Hf4Te5S (C2/m)

This crystal was modelled from Zr4Te5S (C2/m) by replacing Zr by Hf.

How was it computed?
r2SCAN: meta-GGA DFT (VASP), gave the structure
PBEsol: plane-wave DFT (VASP), relaxed for itself
PET-MAD-S 1.6: machine-learned potential, relaxed for itself

Computing times, on virtual CPUs of a shared Intel Xeon server
Method | k-points | One run
r2SCAN (VASP) | 8×4×8 | not given
r2SCAN (GPAW) | 8×4×8 | 18 min on 8 CPUs
PBEsol (VASP) | 8×4×8 | not given
PET-MAD-S 1.6 | n/a | under 1 s on 1 CPU
One run is the wall time to compute the 10-atom cell from scratch, at fixed geometry with those k-points, plus any analysis of its bands, orbitals and charges, which differs between methods.

The formation energy's elemental references include the S8 molecule. The density of states is a broadened average over interpolated bands, and can be 20% or more from the value at the Fermi level itself.

Where are the atoms?
data_Hf4Te5S
_symmetry_space_group_name_H-M 'C2/m'
_symmetry_Int_Tables_number 12
_cell_length_a 17.393
_cell_length_b 3.869
_cell_length_c 7.918
_cell_angle_alpha 90
_cell_angle_beta 102.55
_cell_angle_gamma 90
loop_
_atom_site_label
_atom_site_fract_x
_atom_site_fract_y
_atom_site_fract_z
S1 0 0 0.5
Hf1 0.1453 0 0.572
Hf2 0.5012 0 0.2897
Te1 0 0 0
Te2 0.6717 0 0.3217
Te3 0.3352 0 0.1596

What does the calculation predict?
Formation energy (eV/atom): r2SCAN gives −1.019, PBEsol gives −0.937, PET-MAD-S 1.6 gives −1.012
Volume per atom (Å³): r2SCAN gives 26.01, PBEsol gives 24.68, PET-MAD-S 1.6 gives 26.27
Bulk modulus (GPa): PET-MAD-S 1.6 gives 52
Density of states at E_F (states/eV per atom): r2SCAN gives 0.31, PBEsol gives 0.32

It has no band gap in r2SCAN, and the states at the Fermi level are mainly Hf d and Te p.

What is known of its stability?
At 0 K, PET-MAD-S 1.6 finds a vibration that is very soft or unstable.